Relaxed structures: MgMoN2

The Mg and Mo atoms of MgMoN2 were arranged in different patterns on the sites that they share. All patterns used one cell of 16 atoms with 8 of these sites, and the atoms and the lattice relaxed.

MgMoN2 (P3m1), P3m1 order with 25% unlike pairs, unstable to distortion according to a learned potential, relaxed in PBEsol (VASP):
{"group": "P3m1", "cell": {"a": 2.889, "c": 21.694}, "sites": [["Mg", "1a", 0, 0, 0.0048], ["Mg", "1a", 0, 0, 0.2509], ["Mg", "1a", 0, 0, 0.4962], ["Mg", "1b", "1/3", "2/3", 0.1271], ["Mo", "1a", 0, 0, 0.7485], ["Mo", "1b", "1/3", "2/3", 0.6194], ["Mo", "1c", "2/3", "1/3", 0.3768], ["Mo", "1c", "2/3", "1/3", 0.8765], ["N", "1b", "1/3", "2/3", 0.3191], ["N", "1b", "1/3", "2/3", 0.4363], ["N", "1b", "1/3", "2/3", 0.8147], ["N", "1b", "1/3", "2/3", 0.9344], ["N", "1c", "2/3", "1/3", 0.0616], ["N", "1c", "2/3", "1/3", 0.1927], ["N", "1c", "2/3", "1/3", 0.5606], ["N", "1c", "2/3", "1/3", 0.6805]]}

MgMoN2 (P-6m2), unstable to distortion according to a learned potential, relaxed in PBEsol (VASP):
{"group": "P-6m2", "cell": {"a": 2.896, "c": 21.789}, "sites": [["Mg", "1c", "1/3", "2/3", 0], ["Mg", "1d", "1/3", "2/3", 0.5], ["Mg", "2g", 0, 0, 0.1217], ["Mo", "2g", 0, 0, 0.3779], ["Mo", "2i", "2/3", "1/3", 0.2493], ["N", "2h", "1/3", "2/3", 0.1917], ["N", "2h", "1/3", "2/3", 0.3093], ["N", "2i", "2/3", "1/3", 0.0652], ["N", "2i", "2/3", "1/3", 0.4361]]}
